Relaxed structures: SnCu

In SnCu, one Cu atom in 16 was replaced by Ga or As. All runs used one cell of 32 atoms, in which the atoms and the lattice relaxed.

Ga substituting for Cu in SnCu (P63/mmc), 1 in 16, relaxed in r2SCAN:
{"group": "P-3m1", "cell": {"a": 8.355, "c": 10.005}, "sites": [["Cu", "1b", 0, 0, 0.5], ["Cu", "2c", 0, 0, 0.2475], ["Cu", "3e", 0, 0.5, 0], ["Cu", "3f", 0, 0.5, 0.5], ["Cu", "6i", 0.0031, 0.5016, 0.7481], ["Ga", "1a", 0, 0, 0], ["Sn", "2d", "1/3", "2/3", 0.378], ["Sn", "2d", "1/3", "2/3", 0.8744], ["Sn", "6i", 0.1662, 0.3324, 0.625], ["Sn", "6i", 0.1737, 0.3474, 0.1307]]}

Ga substituting for Cu in SnCu (P63/mmc), 1 in 16, relaxed in PBEsol:
{"group": "P-3m1", "cell": {"a": 8.312, "c": 9.94}, "sites": [["Cu", "1b", 0, 0, 0.5], ["Cu", "2c", 0, 0, 0.2476], ["Cu", "3e", 0, 0.5, 0], ["Cu", "3f", 0, 0.5, 0.5], ["Cu", "6i", 0.0033, 0.5016, 0.748], ["Ga", "1a", 0, 0, 0], ["Sn", "2d", "1/3", "2/3", 0.3784], ["Sn", "2d", "1/3", "2/3", 0.8742], ["Sn", "6i", 0.1661, 0.3322, 0.6248], ["Sn", "6i", 0.1737, 0.3475, 0.1306]]}

Ga substituting for Cu in SnCu (P63/mmc), 1 in 16, relaxed in HSE06:
{"group": "P-3m1", "cell": {"a": 8.397, "c": 10.085}, "sites": [["Cu", "1b", 0, 0, 0.5], ["Cu", "2c", 0, 0, 0.2473], ["Cu", "3e", 0, 0.5, 0], ["Cu", "3f", 0, 0.5, 0.5], ["Cu", "6i", 0.0035, 0.5018, 0.7482], ["Ga", "1a", 0, 0, 0], ["Sn", "2d", "1/3", "2/3", 0.3779], ["Sn", "2d", "1/3", "2/3", 0.875], ["Sn", "6i", 0.1662, 0.3325, 0.6248], ["Sn", "6i", 0.1737, 0.3473, 0.1303]]}

As substituting for Cu in SnCu (P63/mmc), 1 in 16, relaxed in r2SCAN:
{"group": "P-3m1", "cell": {"a": 8.387, "c": 10.02}, "sites": [["As", "1a", 0, 0, 0], ["Cu", "1b", 0, 0, 0.5], ["Cu", "2c", 0, 0, 0.2506], ["Cu", "3e", 0, 0.5, 0], ["Cu", "3f", 0, 0.5, 0.5], ["Cu", "6i", 0.0044, 0.5022, 0.7476], ["Sn", "2d", "1/3", "2/3", 0.3788], ["Sn", "2d", "1/3", "2/3", 0.8733], ["Sn", "6i", 0.1665, 0.333, 0.6243], ["Sn", "6i", 0.1767, 0.3534, 0.1316]]}

As substituting for Cu in SnCu (P63/mmc), 1 in 16, relaxed in PBEsol:
{"group": "P-3m1", "cell": {"a": 8.341, "c": 9.958}, "sites": [["As", "1a", 0, 0, 0], ["Cu", "1b", 0, 0, 0.5], ["Cu", "2c", 0, 0, 0.2502], ["Cu", "3e", 0, 0.5, 0], ["Cu", "3f", 0, 0.5, 0.5], ["Cu", "6i", 0.0042, 0.5021, 0.7476], ["Sn", "2d", "1/3", "2/3", 0.379], ["Sn", "2d", "1/3", "2/3", 0.8733], ["Sn", "6i", 0.1664, 0.3328, 0.6244], ["Sn", "6i", 0.1765, 0.3529, 0.1312]]}

As substituting for Cu in SnCu (P63/mmc), 1 in 16, relaxed in HSE06:
{"group": "P-3m1", "cell": {"a": 8.426, "c": 10.103}, "sites": [["As", "1a", 0, 0, 0], ["Cu", "1b", 0, 0, 0.5], ["Cu", "2c", 0, 0, 0.2497], ["Cu", "3e", 0, 0.5, 0], ["Cu", "3f", 0, 0.5, 0.5], ["Cu", "6i", 0.0046, 0.5023, 0.7477], ["Sn", "2d", "1/3", "2/3", 0.379], ["Sn", "2d", "1/3", "2/3", 0.8739], ["Sn", "6i", 0.1666, 0.3332, 0.6238], ["Sn", "6i", 0.1766, 0.3531, 0.1305]]}
